Sr2Au3Ga (Pmm2)

Sr2Au3Ga was modelled from Ba2Au3Ge (Pmm2) by replacing Ge by Ga, then replacing Ba by Sr.

How was it computed?
We optimised the atoms and lattice with plane-wave PBEsol in our DFT code, keeping the symmetry. For comparison we relaxed it with the hybrid HSE06 (our DFT code), the machine-learned potential PET-OMat-S and r2SCAN (our DFT code).

Computing times, on virtual CPUs of a shared AMD EPYC server
Method | k-points | One run
PBEsol (our DFT code) | 8×7×4 | 51 s on 1 CPU
r2SCAN (our DFT code) | 8×7×4 | 52 s on 1 CPU
MS0 (VASP) | 8×7×4 | not given
HSE06 (our DFT code) | 7×6×3 | 1.8 min on 2 CPUs
PET-OMat-S | n/a | under 1 s on 1 CPU
One run is the wall time to compute the 6-atom cell from scratch, at fixed geometry with those k-points, plus any analysis of its bands, orbitals and charges, which differs between methods.

HSE06 tends to make a metal's bands too wide and its moments too large, so a GGA is often nearer to measurement. The density of states is a broadened average over interpolated bands, and can be 20% or more from the value at the Fermi level itself.

Where are the atoms?
The crystal is orthorhombic (Pmm2). Its primitive cell in fractional coordinates:
a, b, c = 4.041, 4.572, 7.974 Å; α, β, γ = 90°, 90°, 90°
Ga 0.5 0.5 0.818
Sr 0 0 0.0052
Sr 0 0.5 0.482
Au 0.5 0 0.3336
Au 0.5 0 0.6782
Au 0.5 0.5 0.1379

What is known of its stability?
At 0 K, PBEsol finds no imaginary vibration at the zone centre, though PET-OMat-S finds it unstable, with imaginary vibration in a supercell of 24 atoms (down to 39i cm⁻¹).

What does the calculation predict?
Property | PBEsol | HSE06 | PET-OMat-S | r2SCAN
Formation energy (eV/atom) | −0.674 | −0.671 | −0.730 | −0.764
Volume per atom (Å³) | 24.56 | 25.72 | 25.89 | 25.36
Bulk modulus (GPa) | 57 | 46 | 48 | 56
Density of states at E_F (states/eV per atom) | 0.53 | 0.42 | n/a | 0.51
Shear modulus (GPa) | 20 | 15 | 20 | 19
Debye temperature from elasticity (K) | 166 | 147 | 169 | 165
Highest phonon at Γ (cm⁻¹) | 194 | 186 | 173 | 190

It has no band gap in PBEsol. It has none in HSE06 either.